MnWP2O8 (P21/m)

The starting structure is Materials Project mp-754986.

VASP relaxed the atoms and the lattice in PBE+U, with PBE PAW potentials (O, P, Mn_pv, W_sv), a 520 eV cutoff, Gaussian smearing of 0.05 eV, U = 3.9 eV on Mn d, U = 6.2 eV on W d and 5×4×2 k-points along the computed cell's own vectors. r2SCAN was run once at that geometry, with no U, from the same starting spins. The spins are collinear and spin–orbit coupling is left out, so no moment has an orbital part. An atom's moment is the part within a sphere round it, so the atoms' moments needn't add up to the cell's. In a test, such moments on V to Ni lay typically 0.2 to 0.4 μB from measured ordered moments. In a test, a search of spin orders like the one below ended with antiparallel spins for three in four known antiferromagnets, and with parallel ones for seven in eight ferromagnets.

Computing times, on virtual CPUs of a shared server
Method | k-points | Work | Runs | Total CPU time
PBE+U (VASP) | 5×4×2 | 1 cell of 24 atoms, relaxed | 10 | 5.5 h
r2SCAN (VASP) | 5×4×2 | 1 cell of 24 atoms, fixed geometry | 1 | 58 min
A total includes any relaxation, mostly from another method's geometry, and further runs for band edges, spin states, other properties or references, whose cells and meshes can differ.

The PBE+U formation energy is against the pure elements, each relaxed by the same method but with no U on Mn or W. It includes the fitted corrections of Wang et al. (2021) that the Materials Project uses: −0.687 eV for each O, −1.668 eV for each Mn and −4.438 eV for each W. In a test on known compounds, such values lay typically 0.05 eV per atom from measured enthalpies, and over 0.18 in one case of ten. It doesn't show whether the crystal is stable against other compounds.

The crystal is monoclinic (P21/m). Its 24-atom cell in extended XYZ format, in Å:
24
Lattice="5.0356 0 0.0027 0 6.0353 0 -0.492 0 10.2214" pbc="T T T"
O 1.074 4.526 9.613
O 3.469 1.509 0.611
O 1.091 1.509 9.15
O 3.453 4.526 1.074
O 3.883 4.526 6.483
O 0.661 1.509 3.741
O 4.001 1.509 5.6
O 0.543 4.526 4.624
O 3.283 2.736 8.597
O 3.283 0.282 8.597
O 1.261 5.753 1.627
O 1.261 3.3 1.627
O 1.098 3.344 6.86
O 1.098 5.708 6.86
O 3.445 2.691 3.364
O 3.445 0.327 3.364
P 2.586 1.509 9.351
P 1.957 4.526 0.873
P 0.33 4.526 6.111
P 4.214 1.509 4.113
Mn 4.576 4.526 2.824
Mn -0.033 1.509 7.4
W 2.461 4.526 8.006
W 2.082 1.509 2.218

Spin moments in μB, in the same order of atoms:
PBE+U: −0.02 −0.02 0.01 0.01 −0.02 −0.02 0.01 0.01 0.02 0.02 0.02 0.02 0.01 0.01 0.01 0.01 −0.01 −0.01 0.00 0.00 4.64 4.64 −1.71 −1.71
r2SCAN: −0.04 −0.04 0.02 0.02 −0.04 −0.04 0.02 0.02 0.02 0.02 0.02 0.02 0.00 0.00 0.00 0.00 −0.01 −0.01 0.00 0.00 4.56 4.56 −1.58 −1.58

Property | Method and value
Net spin moment of the 24-atom cell | PBE+U gives 6.00 μB, r2SCAN gives 6.01 μB
Formation energy | PBE+U gives −2.441 eV/atom
Volume | PBE+U gives 12.94 Å³ per atom

In PBE+U the state given has antiparallel spins that don't cancel, and a gap at the computed k-points. Its spins started with sizes of 5 μB on Mn and 0.6 μB on W. The crystal was first relaxed from a start with parallel spins, and two other patterns of signs were then tried at that geometry. The lower lay 8 meV per atom of Mn or W below the first state, so it was relaxed in its turn and is the one given. The first had parallel spins, with a net moment of 14.00 μB for this cell. So small a difference leaves the true order open. The relaxation kept the symmetry of the atoms and their starting spins. Any distortions of under 0.02 Å were then averaged out.